Crystal record: Ca2HgC3N6 (C2/m)

Ca2HgC3N6 was derived from CdCN2 (R-3m) by replacing 33.3% of the Cd by Hg in an ordered pattern, then replacing Cd by Ca.

r2SCAN: meta-GGA DFT (VASP), gave the structure
HSE06: hybrid DFT (VASP), relaxed for itself
PBEsol: plane-wave DFT (VASP), relaxed for itself

Computing times, on virtual CPUs of a shared Intel Xeon server
Method | k-points | One run
r2SCAN (VASP) | 5×5×5 | not given
r2SCAN (GPAW) | 5×5×5 | 20 min on 8 CPUs
PBEsol (VASP) | 5×5×5 | not given
GLLB-SC (GPAW) | 5×5×5 | 9.3 min on 2 CPUs
mTASK (VASP) | 5×5×5 | not given
HSE06 (VASP) | 3×3×3 | not given
DD-r2SCANH (VASP) | 3×3×3 | not given
One run is the wall time to compute the 12-atom cell from scratch, at fixed geometry with those k-points, plus any analysis of its bands, orbitals and charges, which differs between methods. One run of DD-r2SCANH (VASP) leaves out the run for its permittivity. Semilocal runs correct the energies, forces and stresses of HSE06 (VASP) for a coarse k-mesh, and a single run's time leaves them out.

A machine-learned potential finds that this structure, once disturbed, distorts and gains at least 8 meV per atom. Spin-orbit coupling is left out of the properties listed below, though the crystal holds Hg. The formation energy's elemental references include diamond-cubic C. The HSE06 k-mesh is coarse, which can put its gap about 0.05 eV off.

The crystal is monoclinic (C2/m). Its primitive cell in extended XYZ format, in Å:
12
Lattice="-1.8132 -1.0468 -4.9542 0.0149 6.3358 -0.0173 5.4944 -3.155 -0.0173" pbc="T T T"
C 1.848 1.067 -2.494
C 0.014 4.244 -2.494
C 3.682 -2.11 -2.494
N 1.84 1.062 -3.725
N 0.064 4.246 -3.723
N 3.709 -2.068 -3.723
N -0.012 4.202 -1.265
N 3.632 -2.112 -1.265
N 1.857 1.072 -1.264
Hg 0 0 0
Ca 3.67 0.006 -0.017
Ca 1.84 3.175 -0.017

At 0 K, PBEsol finds it unstable, with imaginary vibration at the zone centre (down to 69i cm⁻¹).

Property | Method and value
Band gap (eV) | r2SCAN gives 1.89, HSE06 gives 2.74, PBEsol gives 1.60
Formation energy (eV/atom) | r2SCAN gives −0.574, HSE06 gives −0.460, PBEsol gives −0.484
Volume per atom (Å³) | r2SCAN gives 14.42, HSE06 gives 14.48, PBEsol gives 14.16
Harmonic-mean electron mass (m_e) | r2SCAN gives 1.333, PBEsol gives 1.318

In r2SCAN the gap is indirect; the valence edge is mainly N p. The hybrid DD-r2SCANH in the program VASP disagrees on the band gap, giving 3.46 eV.